CaCrMoO6 (P312)

This crystal was built from CaTiMoO6 (P312; itself made from CaSb2O6 by substitution) by replacing Ti by Cr.

Method
Structure relaxed by PBEsol in the program VASP. Also run on that structure: LAK (VASP). Relaxed separately: the machine-learned potential MACE-MPA-0.

Computing times, on virtual CPUs of a shared server
Method | k-points | Work | Runs | Total CPU time
PBEsol (VASP) | 7×7×7 | 6 cells of 9 atoms, relaxed | 58 | 2.2 h
LAK (VASP) | 7×7×7 | 6 cells of 9 atoms, fixed geometry | 20 | 92 min
MACE-MPA-0 | n/a | 6 cells of 9 atoms, relaxed, some with phonons and elastic constants | 101 | 1.2 min
This crystal was computed as one of a series. A total includes any relaxation, mostly from another method's geometry, and further runs for band edges, spin states, other properties or references, whose cells and meshes can differ.

A machine-learned potential finds that this structure, once disturbed, distorts and gains at least 13 meV per atom. PBEsol often misses the gap of magnetic compounds like this one. The density of states is a broadened average over interpolated bands, and can be 20% or more from the value at the Fermi level itself. Bulk CaCrMoO6 was computed with parallel spins. At its relaxed geometry under PBEsol, one antiparallel start ends about 55 meV per magnetic atom higher, and no other order was tried.

Structure
The crystal is trigonal (P312). Its primitive cell in extended XYZ format, in Å:
9
Lattice="0 2.5217 -4.3678 0 2.5217 4.3678 4.9658 0 0" pbc="T T T"
O 3.533 1.886 0.013
O 3.533 4.089 1.627
O 3.533 1.59 2.728
O 1.433 3.453 2.728
O 1.433 0.954 1.627
O 1.433 3.157 0.013
Ca 0 0 0
Cr 2.483 2.522 1.456
Mo 2.483 2.522 -1.456

Stability
At 0 K, MACE-MPA-0 finds it unstable, with imaginary vibration at the zone centre (down to 105i cm⁻¹).

Properties
Property | PBEsol | MACE-MPA-0 | LAK
Formation energy (eV/atom) | −2.297 | n/a | n/a
Spin moment per atom (μB) | 0.22 | n/a | 0.22
Volume per atom (Å³) | 12.15 | 12.97 | n/a
Density of states at E_F (states/eV per atom) | 0.56 | n/a | 0.43

It has no band gap in PBEsol, and the states at the Fermi level are mainly Cr d and O p.